Tetragonal CsKAgSbCl6 from first principles

This crystal was derived from Cs2AgInCl6 (Fm-3m) by replacing 50% of the Cs by K in an ordered pattern, then rearranging the Ag and In atoms into a pattern of space group P42/mmc, then replacing In by Sb.

How was it computed?
We optimised the atoms and lattice with plane-wave PBEsol in GPAW, keeping the symmetry. For comparison we relaxed it with the machine-learned potential PET-OMat-S.

Computing times, on virtual CPUs of a shared server
Method | k-points | One run
PBEsol (GPAW) | 4×4×3 | 5.9 min on 8 CPUs
PET-OMat-S | n/a | under 1 s on 1 CPU
One run is the wall time to compute the 20-atom cell from scratch, at fixed geometry with those k-points, plus any analysis of its bands, orbitals and charges, which differs between methods.

A machine-learned potential finds that this structure, once disturbed, distorts and gains at least 21 meV per atom.

Where are the atoms?
The crystal is tetragonal (P42/mmc). Its primitive cell in POSCAR format:
CsKAgSbCl6
1.0
-5.2804 -5.2804 0
-5.2804 5.2804 0
0 0 -10.4793
Cl Ag Sb K Cs
12 2 2 2 2
Direct
0.2591 0.2591 0.5
0.7523 0.7523 0
0.0057 0.0057 0.75
0.5057 0.5057 0.25
0.7523 0.7523 0.5
0.2591 0.2591 0
0.2591 0.7523 0.5
0.7523 0.2591 0
0.7523 0.2591 0.5
0.2591 0.7523 0
0.0057 0.0057 0.25
0.5057 0.5057 0.75
0.0057 0.0057 0.5
0.0057 0.0057 0
0.5057 0.5057 0
0.5057 0.5057 0.5
0.5057 0.0057 0.25
0.0057 0.5057 0.75
0.5057 0.0057 0.75
0.0057 0.5057 0.25

What does the calculation predict?
Method | Formation energy (eV/atom) | Volume per atom (Å³) | Bulk modulus (GPa)
PBEsol | −1.283 | 29.22 | n/a
PET-OMat-S | −1.401 | 31.63 | 21

The hybrid HSE06@PBE in the program GPAW has no result, as it needs a gap in the underlying bands, and they have none.

What is known of its stability?
At 0 K, PET-OMat-S finds it unstable, with imaginary vibration at the zone centre (down to 62i cm⁻¹).